Relaxed structures: V3S

In V3S, every S atom was replaced by O, Se or Te. Each began in the structure of V3S, and the atoms and the lattice relaxed within its symmetry.

V3S (I-42m), relaxed in r2SCAN:
{"group": "I-42m", "cell": {"a": 9.395, "c": 4.526}, "sites": [["S", "8g", 0, 0.2883, 0.5], ["V", "8f", 0, 0.3577, 0], ["V", "8i", 0.0912, 0.0912, 0.7617], ["V", "8i", 0.2002, 0.2002, 0.2597]]}

V3S (I-42m), relaxed in PBEsol:
{"group": "I-42m", "cell": {"a": 9.317, "c": 4.504}, "sites": [["S", "8g", 0, 0.289, 0.5], ["V", "8f", 0, 0.3577, 0], ["V", "8i", 0.0911, 0.0911, 0.7612], ["V", "8i", 0.2002, 0.2002, 0.2614]]}

V3S (I-42m), relaxed in r2SCAN+D3(BJ)-ATM:
{"group": "I-42m", "cell": {"a": 9.356, "c": 4.515}, "sites": [["S", "8g", 0, 0.2884, 0.5], ["V", "8f", 0, 0.3576, 0], ["V", "8i", 0.0911, 0.0911, 0.7617], ["V", "8i", 0.2004, 0.2004, 0.2588]]}

V3O (I-42m), unstable to distortion according to a learned potential, relaxed in PBEsol:
{"group": "I-42m", "cell": {"a": 9.246, "c": 4.091}, "sites": [["O", "8g", 0, 0.2595, 0.5], ["V", "8f", 0, 0.3478, 0], ["V", "8i", 0.0945, 0.0945, 0.7579], ["V", "8i", 0.1966, 0.1966, 0.3138]]}

V3O (I-42m), unstable to distortion according to a learned potential, relaxed in r2SCAN+D3(BJ)-ATM:
{"group": "I-42m", "cell": {"a": 9.278, "c": 4.109}, "sites": [["O", "8g", 0, 0.2592, 0.5], ["V", "8f", 0, 0.3478, 0], ["V", "8i", 0.0945, 0.0945, 0.7577], ["V", "8i", 0.1967, 0.1967, 0.3175]]}

V3Se (I-42m), unstable to distortion according to a learned potential, relaxed in r2SCAN:
{"group": "I-42m", "cell": {"a": 9.596, "c": 4.736}, "sites": [["Se", "8g", 0, 0.2869, 0.5], ["V", "8f", 0, 0.353, 0], ["V", "8i", 0.0866, 0.0866, 0.7712], ["V", "8i", 0.2029, 0.2029, 0.2265]]}

V3Se (I-42m), unstable to distortion according to a learned potential, relaxed in PBEsol:
{"group": "I-42m", "cell": {"a": 9.533, "c": 4.699}, "sites": [["Se", "8g", 0, 0.287, 0.5], ["V", "8f", 0, 0.3541, 0], ["V", "8i", 0.0869, 0.0869, 0.7708], ["V", "8i", 0.2028, 0.2028, 0.2308]]}

V3Se (I-42m), unstable to distortion according to a learned potential, relaxed in r2SCAN+D3(BJ)-ATM:
{"group": "I-42m", "cell": {"a": 9.554, "c": 4.723}, "sites": [["Se", "8g", 0, 0.2869, 0.5], ["V", "8f", 0, 0.353, 0], ["V", "8i", 0.0865, 0.0865, 0.771], ["V", "8i", 0.2034, 0.2034, 0.2265]]}

V3Te (I-42m), relaxed in PBEsol:
{"group": "I-42m", "cell": {"a": 9.755, "c": 5.111}, "sites": [["Te", "8g", 0, 0.2841, 0.5], ["V", "8f", 0, 0.3423, 0], ["V", "8i", 0.0808, 0.0808, 0.7932], ["V", "8i", 0.2093, 0.2093, 0.1904]]}

V3Te (I-42m), relaxed in r2SCAN+D3(BJ)-ATM:
{"group": "I-42m", "cell": {"a": 9.788, "c": 5.139}, "sites": [["Te", "8g", 0, 0.2844, 0.5], ["V", "8f", 0, 0.3413, 0], ["V", "8i", 0.0807, 0.0807, 0.7932], ["V", "8i", 0.209, 0.209, 0.1904]]}

V3Se (I-42m), held on the lattice of V3S, relaxed in r2SCAN:
{"group": "I-42m", "cell": {"a": 9.395, "c": 4.527}, "sites": [["Se", "8g", 0, 0.2858, 0.5], ["V", "8f", 0, 0.3562, 0], ["V", "8i", 0.0872, 0.0872, 0.7717], ["V", "8i", 0.2046, 0.2046, 0.2256]]}

V3Se (I-42m), held on the lattice of V3S, relaxed in PBEsol:
{"group": "I-42m", "cell": {"a": 9.317, "c": 4.503}, "sites": [["Se", "8g", 0, 0.2861, 0.5], ["V", "8f", 0, 0.3564, 0], ["V", "8i", 0.087, 0.087, 0.7711], ["V", "8i", 0.2047, 0.2047, 0.2275]]}

V3Se (I-42m), held on the lattice of V3S, relaxed in r2SCAN+D3(BJ)-ATM:
{"group": "I-42m", "cell": {"a": 9.356, "c": 4.515}, "sites": [["Se", "8g", 0, 0.2858, 0.5], ["V", "8f", 0, 0.3562, 0], ["V", "8i", 0.087, 0.087, 0.7715], ["V", "8i", 0.2049, 0.2049, 0.2252]]}
